Relaxed structures: Lu5Tl3

One point defect at a time was put into Lu5Tl3: Lu vacancy (8-fold site); O interstitial. The perfect cell has 32 atoms. Its lattice was held, and the atoms relaxed.

A neutral Lu vacancy (8-fold site) in Lu5Tl3 (P63/mcm), 32-atom cell, relaxed in r2SCAN:
{"group": "P312", "cell": {"a": 8.773, "c": 12.883}, "sites": [["Lu", "1d", "1/3", "2/3", 0.5], ["Lu", "1e", "2/3", "1/3", 0], ["Lu", "1f", "2/3", "1/3", 0.5], ["Lu", "2h", "1/3", "2/3", 0.2384], ["Lu", "2i", "2/3", "1/3", 0.2483], ["Lu", "6l", 0.0026, 0.238, 0.6247], ["Lu", "6l", 0.2374, 0.0032, 0.1199], ["Tl", "6l", 0.0002, 0.4013, 0.3718], ["Tl", "6l", 0.0055, 0.4056, 0.8857]]}

A neutral Lu vacancy (8-fold site) in Lu5Tl3 (P63/mcm), 32-atom cell, relaxed in PBEsol:
{"group": "P312", "cell": {"a": 8.72, "c": 12.684}, "sites": [["Lu", "1d", "1/3", "2/3", 0.5], ["Lu", "1e", "2/3", "1/3", 0], ["Lu", "1f", "2/3", "1/3", 0.5], ["Lu", "2h", "1/3", "2/3", 0.2379], ["Lu", "2i", "2/3", "1/3", 0.2479], ["Lu", "6l", 0.0027, 0.2364, 0.6253], ["Lu", "6l", 0.2351, 0.004, 0.1211], ["Tl", "6l", 0.0005, 0.4025, 0.3711], ["Tl", "6l", 0.0061, 0.4064, 0.8863]]}

A neutral O interstitial in Lu5Tl3 (P63/mcm), 32-atom cell, relaxed in r2SCAN:
{"group": "P-31m", "cell": {"a": 8.773, "c": 12.883}, "sites": [["Lu", "2c", "1/3", "2/3", 0], ["Lu", "2d", "1/3", "2/3", 0.5], ["Lu", "4h", "1/3", "2/3", 0.2503], ["Lu", "6k", 0, 0.229, 0.3863], ["Lu", "6k", 0, 0.2366, 0.8753], ["O", "1b", 0, 0, 0.5], ["Tl", "6k", 0, 0.4011, 0.1238], ["Tl", "6k", 0, 0.4021, 0.622]]}

A neutral O interstitial in Lu5Tl3 (P63/mcm), 32-atom cell, relaxed in PBEsol:
{"group": "P-31m", "cell": {"a": 8.72, "c": 12.684}, "sites": [["Lu", "2c", "1/3", "2/3", 0], ["Lu", "2d", "1/3", "2/3", 0.5], ["Lu", "4h", "1/3", "2/3", 0.2505], ["Lu", "6k", 0, 0.2278, 0.3851], ["Lu", "6k", 0, 0.2349, 0.8747], ["O", "1b", 0, 0, 0.5], ["Tl", "6k", 0, 0.4018, 0.1248], ["Tl", "6k", 0, 0.403, 0.6225]]}
